Magnetic moments of SrFeGaO4 (Pnma)

The starting structure is that of CaGa2O4 (Pnma), with the Ga on one of its sites replaced by Fe, and Ca replaced by Sr.

Method
VASP relaxed the atoms and the lattice in PBE+U, with PBE PAW potentials (O, Fe_pv, Ga_d, Sr_sv), a 520 eV cutoff, Gaussian smearing of 0.05 eV, U = 5.3 eV on Fe d and 3×7×2 k-points along the computed cell's own vectors. r2SCAN was run once at that geometry, with no U, from the same starting spins. The spins are collinear and spin–orbit coupling is left out, so no moment has an orbital part. An atom's moment is the part within a sphere round it, so the atoms' moments needn't add up to the cell's. In a test, such moments on V to Ni lay typically 0.2 to 0.4 μB from measured ordered moments. In a test, a search of spin orders like the one below ended with antiparallel spins for three in four known antiferromagnets, and with parallel ones for seven in eight ferromagnets.

Computing times, on virtual CPUs of a shared server
Method | k-points | Work | Runs | Total CPU time
PBE+U (VASP) | 3×7×2 | 1 cell of 28 atoms, relaxed | 6 | 3.6 h
r2SCAN (VASP) | 3×7×2 | 1 cell of 28 atoms, fixed geometry | 1 | 88 min
A total includes any relaxation, mostly from another method's geometry, and further runs for band edges, spin states, other properties or references, whose cells and meshes can differ.

The PBE+U formation energy is against the pure elements, each relaxed by the same method but with no U on Fe. It includes the fitted corrections of Wang et al. (2021) that the Materials Project uses: −0.687 eV for each O and −2.256 eV for each Fe. In a test on known compounds, such values lay typically 0.05 eV per atom from measured enthalpies, and over 0.18 in one case of ten. It doesn't show whether the crystal is stable against other compounds.

Structure
The crystal is orthorhombic (Pnma). Its 28-atom cell in fractional coordinates:
a, b, c = 9.541, 3.096, 10.999 Å; α, β, γ = 90°, 90°, 90°
O 0.0757 0.25 0.0718
O 0.9243 0.75 0.9282
O 0.5757 0.25 0.4282
O 0.4243 0.75 0.5718
O 0.9756 0.25 0.7179
O 0.0244 0.75 0.2821
O 0.4756 0.25 0.7821
O 0.5244 0.75 0.2179
O 0.3873 0.25 0.0183
O 0.6127 0.75 0.9817
O 0.8873 0.25 0.4817
O 0.1127 0.75 0.5183
O 0.2017 0.75 0.8484
O 0.7983 0.25 0.1516
O 0.7017 0.75 0.6516
O 0.2983 0.25 0.3484
Fe 0.4194 0.75 0.8953
Fe 0.5806 0.25 0.1047
Fe 0.9194 0.75 0.6047
Fe 0.0806 0.25 0.3953
Ga 0.0646 0.25 0.8919
Ga 0.9354 0.75 0.1081
Ga 0.5646 0.25 0.6081
Ga 0.4354 0.75 0.3919
Sr 0.7578 0.75 0.3443
Sr 0.2422 0.25 0.6557
Sr 0.2578 0.75 0.1557
Sr 0.7422 0.25 0.8443

Spin moments in μB, in the same order of atoms:
PBE+U: 0.00 0.00 0.00 0.00 −0.17 0.17 0.17 −0.17 0.07 −0.07 −0.07 0.07 0.06 −0.06 −0.06 0.06 4.28 −4.28 −4.28 4.28 0.00 0.00 0.00 0.00 0.00 0.00 0.00 0.00
r2SCAN: 0.00 0.00 0.00 0.00 −0.22 0.22 0.22 −0.22 0.09 −0.09 −0.09 0.09 0.08 −0.08 −0.08 0.08 4.11 −4.11 −4.11 4.11 0.00 0.00 0.00 0.00 0.00 0.00 0.00 0.00

Results
Property | Method and value
Net spin moment of the 28-atom cell | PBE+U gives 0.00 μB, r2SCAN gives 0.00 μB
Formation energy | PBE+U gives −2.311 eV/atom
Volume | PBE+U gives 11.60 Å³ per atom

In PBE+U the state given has antiparallel spins that cancel, and a gap at the computed k-points. Its spins started with sizes of 5 μB on Fe. The crystal was first relaxed from a start with parallel spins, and two other patterns of signs were then tried at that geometry. The lower lay 13 meV per atom of Fe below the first state, so it was relaxed in its turn and is the one given. The first had parallel spins, with a net moment of 20.00 μB for this cell. An order that wasn't tried may lie lower. The relaxation kept the symmetry of the atoms and their starting spins. Any distortions of under 0.02 Å were then averaged out.